Tetragonal LiLaSnO4 from first principles

This crystal was modelled from LiLaTiO4 (P4/nmm) by replacing Ti by Sn.

PBE: plane-wave DFT, gave the structure
HSE06: hybrid DFT, at the PBE geometry
PET-OMat-S: machine-learned potential, relaxed for itself
r2SCAN: meta-GGA DFT, relaxed for itself

Computing times, on virtual CPUs of a shared Intel Xeon (Granite Rapids) server
Method | k-points | One run
PBE | 8×8×3 | 65 s on 1 CPU
r2SCAN | 8×8×3 | 45 s on 1 CPU
HSE06 | 4×4×1 | 1.8 min on 1 CPU
PET-OMat-S | n/a | under 1 s on 1 CPU
One run is the wall time to compute the 14-atom cell from scratch, at fixed geometry with those k-points, plus any analysis of its bands, orbitals and charges, which differs between methods.

In r2SCAN, the valence edge lies off the points of symmetry and was only roughly located, which at times puts the hole mass 10% or more off.

The crystal is tetragonal (P4/nmm). Its primitive cell in extended XYZ format, in Å:
14
Lattice="-3.8379 0 0 0 -3.8379 0 0 0 13.1826" pbc="T T T"
Li -1.919 -1.919 6.591
Li 0 0 6.591
O 0 -1.919 12.272
O -1.919 0 0.91
O 0 -1.919 7.362
O -1.919 0 5.821
O 0 0 10.036
O -1.919 -1.919 10.036
O -1.919 -1.919 3.146
O 0 0 3.146
Sn 0 -1.919 9.337
Sn -1.919 0 3.846
La 0 -1.919 1.433
La -1.919 0 11.749

Li has 4 O at 2.07 Å; Sn has 5 O at 1.97 to 2.04 Å.

Band gap (eV): PBE gives 2.20, HSE06 gives 3.62, r2SCAN gives 3.05
Formation energy (eV/atom): PBE gives −2.332, r2SCAN gives −2.569
Volume per atom (Å³): PBE gives 13.87, PET-OMat-S gives 13.88, r2SCAN gives 13.50
Bulk modulus (GPa): PBE gives 107, PET-OMat-S gives 107
Harmonic-mean electron mass (m_e): r2SCAN gives 0.458
Harmonic-mean hole mass (m_e): r2SCAN gives 3.79

In PBE the gap is indirect; the valence edge is mainly O p.

At 0 K, PBE finds no imaginary vibration at the zone centre, though PET-OMat-S finds it unstable, with imaginary vibration in a supercell of 56 atoms (down to 64i cm⁻¹).